Relaxed structures: SnSiGe2

One point defect at a time was put into SnSiGe2: Sn-on-Si antisite (site 3 of 3); Ge vacancy (site 3 of 6). The perfect cell has 32 atoms. Its lattice was held, and the atoms relaxed.

A neutral Sn-on-Si antisite (site 3 of 3) in SnSiGe2 (Pmm2), 32-atom cell, relaxed in r2SCAN:
32
Lattice="8.2407 0 0 0 8.2618 0 -4.1204 0 11.6842" pbc="T T T"
Sn 0 0 0.115
Sn 4.12 0 0.127
Si 0 4.131 0.144
Sn 4.12 4.131 0.102
Ge 1.947 4.131 1.616
Ge 6.293 4.131 1.616
Ge 2.052 0 1.668
Ge 6.189 0 1.668
Si 2.034 2.04 2.953
Si 6.207 2.04 2.953
Si 2.034 6.221 2.953
Si 6.207 6.221 2.953
Ge 4.12 1.982 4.238
Ge 4.12 6.28 4.238
Ge 0 1.942 4.303
Ge 0 6.319 4.303
Si 4.12 0 5.642
Si 0 0 5.75
Sn 0 4.131 5.73
Sn 4.12 4.131 5.722
Ge -2.106 0 7.048
Ge 2.106 0 7.048
Ge -2.062 4.131 7.257
Ge 2.062 4.131 7.257
Sn -2.1 2.032 8.732
Sn 2.1 2.032 8.732
Sn -2.1 6.23 8.732
Sn 2.1 6.23 8.732
Ge 0 2.037 10.24
Ge 0 6.225 10.24
Ge 4.12 2.182 10.381
Ge 4.12 6.08 10.381

A neutral Sn-on-Si antisite (site 3 of 3) in SnSiGe2 (Pmm2), 32-atom cell, relaxed in PBEsol:
32
Lattice="8.2307 0 0 0 8.2452 0 -4.1154 0 11.6625" pbc="T T T"
Sn 0 0 0.116
Sn 4.115 0 0.131
Si 0 4.123 0.149
Sn 4.115 4.123 0.108
Ge 1.943 4.123 1.618
Ge 6.288 4.123 1.618
Ge 2.049 0 1.673
Ge 6.182 0 1.673
Si 2.031 2.039 2.949
Si 6.2 2.039 2.949
Si 2.031 6.206 2.949
Si 6.2 6.206 2.949
Ge 4.115 1.977 4.224
Ge 4.115 6.268 4.224
Ge 0 1.932 4.293
Ge 0 6.313 4.293
Si 4.115 0 5.625
Si 0 0 5.746
Sn 0 4.123 5.71
Sn 4.115 4.123 5.708
Ge -2.107 0 7.027
Ge 2.107 0 7.027
Ge -2.058 4.123 7.245
Ge 2.058 4.123 7.245
Sn -2.1 2.022 8.715
Sn 2.1 2.022 8.715
Sn -2.1 6.223 8.715
Sn 2.1 6.223 8.715
Ge 0 2.033 10.221
Ge 0 6.212 10.221
Ge 4.115 2.18 10.365
Ge 4.115 6.065 10.365

A neutral Ge vacancy (site 3 of 6) in SnSiGe2 (Pmm2), 32-atom cell, spin-polarized, relaxed in r2SCAN:
{"group": "Amm2", "cell": {"a": 8.262, "b": 8.241, "c": 23.368}, "sites": [["Ge", "2a", 0, 0, 0.0573], ["Ge", "2a", 0, 0, 0.3221], ["Ge", "2a", 0, 0, 0.8224], ["Ge", "2b", 0.5, 0, 0.0618], ["Ge", "2b", 0.5, 0, 0.3145], ["Ge", "2b", 0.5, 0, 0.5695], ["Ge", "2b", 0.5, 0, 0.8135], ["Ge", "8f", 0.239, 0.2482, 0.9331], ["Ge", "8f", 0.2624, 0.2375, 0.6924], ["Si", "4c", 0.2482, 0, 0.3758], ["Si", "4c", 0.2519, 0, 0.8745], ["Si", "4d", 0, 0.2285, 0.9926], ["Si", "4e", 0.5, 0.2475, 0.7535], ["Sn", "4c", 0.2032, 0, 0.616], ["Sn", "4c", 0.2511, 0, 0.1279], ["Sn", "4d", 0, 0.2491, 0.2548], ["Sn", "4e", 0.5, 0.2427, 0.4971]]}

A neutral Ge vacancy (site 3 of 6) in SnSiGe2 (Pmm2), 32-atom cell, spin-polarized, relaxed in PBEsol:
{"group": "Amm2", "cell": {"a": 8.245, "b": 8.231, "c": 23.325}, "sites": [["Ge", "2a", 0, 0, 0.0514], ["Ge", "2a", 0, 0, 0.3212], ["Ge", "2a", 0, 0, 0.8229], ["Ge", "2b", 0.5, 0, 0.0604], ["Ge", "2b", 0.5, 0, 0.3132], ["Ge", "2b", 0.5, 0, 0.5703], ["Ge", "2b", 0.5, 0, 0.8166], ["Ge", "8f", 0.2307, 0.2478, 0.4351], ["Ge", "8f", 0.263, 0.2318, 0.6902], ["Si", "4c", 0.2486, 0, 0.8776], ["Si", "4c", 0.25, 0, 0.3757], ["Si", "4d", 0, 0.234, 0.5022], ["Si", "4e", 0.5, 0.2443, 0.7533], ["Sn", "4c", 0.1895, 0, 0.609], ["Sn", "4c", 0.2453, 0, 0.1274], ["Sn", "4d", 0, 0.2489, 0.7536], ["Sn", "4e", 0.5, 0.2406, 0.4961]]}
